Relaxed structures: NaAuPbSe2

In NaAuPbSe2, a fraction x of the Au atoms was replaced by Ag. Every composition used one cell of 10 atoms with 2 of these sites, and the atoms and the lattice relaxed.

NaAuPbSe2 (P2/c), relaxed in HSE06 (VASP):
{"group": "P2/c", "cell": {"a": 7.292, "b": 4.96, "c": 7.911, "beta": 101.19}, "sites": [["Au", "2a", 0, 0, 0], ["Na", "2e", 0, 0.4896, 0.75], ["Pb", "2f", 0.5, 0.1482, 0.25], ["Se", "4g", 0.281, 0.2715, 0.5476]]}

NaAuPbSe2 (P2/c), relaxed in PBEsol (GPAW):
{"group": "P2/c", "cell": {"a": 7.221, "b": 4.797, "c": 7.866, "beta": 101.42}, "sites": [["Au", "2a", 0, 0, 0], ["Na", "2e", 0, 0.4893, 0.75], ["Pb", "2f", 0.5, 0.1601, 0.25], ["Se", "4g", 0.2851, 0.2814, 0.5463]]}

NaAuPbSe2 (P2/c), relaxed in BEEF-vdW (VASP):
{"group": "P2/c", "cell": {"a": 7.412, "b": 4.99, "c": 8.005, "beta": 101.01}, "sites": [["Au", "2a", 0, 0, 0], ["Na", "2e", 0, 0.4889, 0.75], ["Pb", "2f", 0.5, 0.1458, 0.25], ["Se", "4g", 0.28, 0.2791, 0.5462]]}

Na2AgAuPb2Se4 (P-1), relaxed in PBEsol (GPAW):
{"group": "P-1", "cell": {"a": 4.799, "b": 7.209, "c": 7.85, "alpha": 78.75, "beta": 89.56, "gamma": 88.36}, "sites": [["Ag", "1b", 0, 0, 0.5], ["Au", "1a", 0, 0, 0], ["Na", "2i", 0.4899, 0.0013, 0.2417], ["Pb", "2i", 0.1589, 0.5023, 0.744], ["Se", "2i", 0.28, 0.7093, 0.0474], ["Se", "2i", 0.292, 0.2779, 0.4556]]}

Na2AgAuPb2Se4 (P-1), relaxed in r2SCAN (VASP):
{"group": "P-1", "cell": {"a": 4.893, "b": 7.317, "c": 7.837, "alpha": 78.81, "beta": 89.54, "gamma": 88.13}, "sites": [["Ag", "1b", 0, 0, 0.5], ["Au", "1a", 0, 0, 0], ["Na", "2i", 0.4873, 0.0036, 0.2391], ["Pb", "2i", 0.1511, 0.5022, 0.7436], ["Se", "2i", 0.2758, 0.7144, 0.0483], ["Se", "2i", 0.2895, 0.274, 0.4563]]}

Na2AgAuPb2Se4 (P-1), relaxed in BEEF-vdW (VASP):
{"group": "P-1", "cell": {"a": 5.007, "b": 7.417, "c": 7.963, "alpha": 79.11, "beta": 89.6, "gamma": 88.39}, "sites": [["Ag", "1b", 0, 0, 0.5], ["Au", "1a", 0, 0, 0], ["Na", "2i", 0.4902, 0.0019, 0.2432], ["Pb", "2i", 0.144, 0.5014, 0.7451], ["Se", "2i", 0.2783, 0.7158, 0.0477], ["Se", "2i", 0.2895, 0.2755, 0.4552]]}

NaAgPbSe2 (P2/c), relaxed in PBEsol (GPAW):
{"group": "P2/c", "cell": {"a": 7.187, "b": 4.82, "c": 7.825, "beta": 101.2}, "sites": [["Ag", "2a", 0, 0, 0], ["Na", "2e", 0, 0.4905, 0.75], ["Pb", "2f", 0.5, 0.1574, 0.25], ["Se", "4g", 0.2835, 0.2892, 0.5459]]}

NaAgPbSe2 (P2/c), relaxed in BEEF-vdW (VASP):
{"group": "P2/c", "cell": {"a": 7.384, "b": 5.052, "c": 7.936, "beta": 100.66}, "sites": [["Ag", "2a", 0, 0, 0], ["Na", "2e", 0, 0.4919, 0.75], ["Pb", "2f", 0.5, 0.1387, 0.25], ["Se", "4g", 0.2796, 0.2884, 0.5463]]}
